Relaxed structures: Ag2Al3

One point defect at a time was put into Ag2Al3: Al vacancy (next to 3 Ag and 9 Al); Ag vacancy; Xe interstitial. The perfect cell has 35 atoms. Its lattice was held, and the atoms relaxed.

Ag2Al3 (R-3m), relaxed in r2SCAN (VASP):
{"group": "R-3m", "cell": {"a": 2.944, "c": 32.695}, "sites": [["Ag", "6c", 0, 0, 0.4004], ["Al", "3a", 0, 0, 0], ["Al", "6c", 0, 0, 0.1998]]}

Ag2Al3 (R-3m), relaxed in PBEsol (VASP):
{"group": "R-3m", "cell": {"a": 2.951, "c": 32.365}, "sites": [["Ag", "6c", 0, 0, 0.4002], ["Al", "3a", 0, 0, 0], ["Al", "6c", 0, 0, 0.2002]]}

A neutral Al vacancy (next to 3 Ag and 9 Al) in Ag2Al3 (R-3m), 35-atom cell, relaxed in r2SCAN (VASP):
{"group": "R3", "cell": {"a": 7.789, "c": 32.695}, "sites": [["Ag", "3a", 0, 0, 0.4], ["Ag", "3a", 0, 0, 0.5997], ["Ag", "9b", 0.0443, 0.2369, 0.2658], ["Ag", "9b", 0.0446, 0.2381, 0.0673], ["Ag", "9b", 0.1431, 0.7144, 0.4006], ["Ag", "9b", 0.1432, 0.7159, 0.6005], ["Al", "3a", 0, 0, 0.0006], ["Al", "3a", 0, 0, 0.1996], ["Al", "9b", 0.0454, 0.2304, 0.8659], ["Al", "9b", 0.0457, 0.2362, 0.6671], ["Al", "9b", 0.0532, 0.2417, 0.4665], ["Al", "9b", 0.1425, 0.716, 0.2], ["Al", "9b", 0.1434, 0.7212, 0.7997], ["Al", "9b", 0.1435, 0.7147, 0]]}

A neutral Al vacancy (next to 3 Ag and 9 Al) in Ag2Al3 (R-3m), 35-atom cell, relaxed in PBEsol (VASP):
{"group": "R3", "cell": {"a": 7.807, "c": 32.365}, "sites": [["Ag", "3a", 0, 0, 0.4001], ["Ag", "3a", 0, 0, 0.5999], ["Ag", "9b", 0.0475, 0.8107, 0.2664], ["Ag", "9b", 0.0494, 0.8096, 0.066], ["Ag", "9b", 0.1402, 0.43, 0.4006], ["Ag", "9b", 0.1405, 0.4284, 0.5995], ["Al", "3a", 0, 0, 0.8001], ["Al", "3a", 0, 0, 0.9994], ["Al", "9b", 0.0473, 0.8099, 0.6666], ["Al", "9b", 0.0507, 0.8103, 0.4662], ["Al", "9b", 0.055, 0.8091, 0.8674], ["Al", "9b", 0.1427, 0.4301, 0.9996], ["Al", "9b", 0.1445, 0.4228, 0.2006], ["Al", "9b", 0.1493, 0.4373, 0.8004]]}

A neutral Ag vacancy in Ag2Al3 (R-3m), 35-atom cell, relaxed in r2SCAN (VASP):
{"group": "R3", "cell": {"a": 7.789, "c": 32.695}, "sites": [["Ag", "3a", 0, 0, 0.6847], ["Ag", "9b", 0.046, 0.2383, 0.3521], ["Ag", "9b", 0.0522, 0.2427, 0.5521], ["Ag", "9b", 0.1414, 0.7134, 0.6865], ["Ag", "9b", 0.1427, 0.7184, 0.8853], ["Al", "3a", 0, 0, 0.0864], ["Al", "3a", 0, 0, 0.2853], ["Al", "3a", 0, 0, 0.4862], ["Al", "9b", 0.0459, 0.2329, 0.9512], ["Al", "9b", 0.0461, 0.2371, 0.7523], ["Al", "9b", 0.0464, 0.2396, 0.1529], ["Al", "9b", 0.1387, 0.7126, 0.2849], ["Al", "9b", 0.1397, 0.7105, 0.0865], ["Al", "9b", 0.1498, 0.7115, 0.4869]]}

A neutral Ag vacancy in Ag2Al3 (R-3m), 35-atom cell, relaxed in PBEsol (VASP):
{"group": "R3", "cell": {"a": 7.807, "c": 32.365}, "sites": [["Ag", "3a", 0, 0, 0.3154], ["Ag", "9b", 0.0465, 0.8078, 0.9804], ["Ag", "9b", 0.0515, 0.8101, 0.7812], ["Ag", "9b", 0.1403, 0.4285, 0.3148], ["Ag", "9b", 0.1435, 0.425, 0.1143], ["Al", "3a", 0, 0, 0.5134], ["Al", "3a", 0, 0, 0.7146], ["Al", "3a", 0, 0, 0.9142], ["Al", "9b", 0.043, 0.8058, 0.5807], ["Al", "9b", 0.0445, 0.8172, 0.1789], ["Al", "9b", 0.0471, 0.806, 0.3816], ["Al", "9b", 0.1405, 0.4268, 0.5134], ["Al", "9b", 0.1423, 0.4295, 0.9148], ["Al", "9b", 0.1473, 0.4352, 0.7158]]}

A neutral Xe interstitial in Ag2Al3 (R-3m), 35-atom cell, relaxed in r2SCAN (VASP):
{"group": "R3", "cell": {"a": 7.789, "c": 32.695}, "sites": [["Ag", "3a", 0, 0, 0.6788], ["Ag", "3a", 0, 0, 0.9605], ["Ag", "9b", 0.0393, 0.2229, 0.5444], ["Ag", "9b", 0.067, 0.2456, 0.3493], ["Ag", "9b", 0.1393, 0.6902, 0.881], ["Ag", "9b", 0.1451, 0.7283, 0.6888], ["Al", "3a", 0, 0, 0.0838], ["Al", "3a", 0, 0, 0.2862], ["Al", "3a", 0, 0, 0.4778], ["Al", "9b", 0.0083, 0.3932, 0.6103], ["Al", "9b", 0.0238, 0.2296, 0.1477], ["Al", "9b", 0.0402, 0.2214, 0.7503], ["Al", "9b", 0.0889, 0.7206, 0.4758], ["Al", "9b", 0.1032, 0.6712, 0.2813], ["Al", "9b", 0.1716, 0.7473, 0.0791], ["Xe", "3a", 0, 0, 0.8657]]}

A neutral Xe interstitial in Ag2Al3 (R-3m), 35-atom cell, relaxed in PBEsol (VASP):
{"group": "R3", "cell": {"a": 7.807, "c": 32.365}, "sites": [["Ag", "3a", 0, 0, 0.039], ["Ag", "3a", 0, 0, 0.321], ["Ag", "9b", 0.0199, 0.8043, 0.7857], ["Ag", "9b", 0.0616, 0.8102, 0.9783], ["Ag", "9b", 0.1521, 0.4439, 0.1222], ["Ag", "9b", 0.1536, 0.4202, 0.3175], ["Al", "3a", 0, 0, 0.5221], ["Al", "3a", 0, 0, 0.7137], ["Al", "3a", 0, 0, 0.9168], ["Al", "9b", 0.0055, 0.7729, 0.3854], ["Al", "9b", 0.0375, 0.6133, 0.8568], ["Al", "9b", 0.0634, 0.3431, 0.7235], ["Al", "9b", 0.0791, 0.8366, 0.5879], ["Al", "9b", 0.1261, 0.4367, 0.5185], ["Al", "9b", 0.1515, 0.4455, 0.9168], ["Xe", "3a", 0, 0, 0.1326]]}
